Relaxed structures: WMoS4

In WMoS4, one Mo atom in 8 was replaced by Fe or Re. All runs used one cell of 48 atoms, in which the atoms and the lattice relaxed.

Fe substituting for Mo in WMoS4 (P-3m1), 1 in 8, spin-polarized, relaxed in PBE+D3(BJ) (VASP):
{"group": "P3m1", "cell": {"a": 6.301, "c": 24.137}, "sites": [["Fe", "1a", 0, 0, 0.1246], ["Mo", "1b", "1/3", "2/3", 0.8762], ["Mo", "3d", 0.0024, 0.5012, 0.1246], ["Mo", "3d", 0.3334, 0.1667, 0.876], ["S", "1a", 0, 0, 0.3088], ["S", "1a", 0, 0, 0.4393], ["S", "1a", 0, 0, 0.8112], ["S", "1a", 0, 0, 0.9407], ["S", "1b", "1/3", "2/3", 0.0595], ["S", "1b", "1/3", "2/3", 0.1897], ["S", "1b", "1/3", "2/3", 0.5601], ["S", "1b", "1/3", "2/3", 0.6907], ["S", "3d", 0.0002, 0.5001, 0.4393], ["S", "3d", 0.0002, 0.5001, 0.8113], ["S", "3d", 0.3237, 0.1618, 0.1871], ["S", "3d", 0.3239, 0.162, 0.062], ["S", "3d", 0.3333, 0.1667, 0.5601], ["S", "3d", 0.3333, 0.1667, 0.6907], ["S", "3d", 0.5002, 0.0004, 0.3086], ["S", "3d", 0.5002, 0.0005, 0.9409], ["W", "1a", 0, 0, 0.6254], ["W", "1b", "1/3", "2/3", 0.3739], ["W", "3d", 0, 0.5, 0.6254], ["W", "3d", 0.3333, 0.1667, 0.374]]}
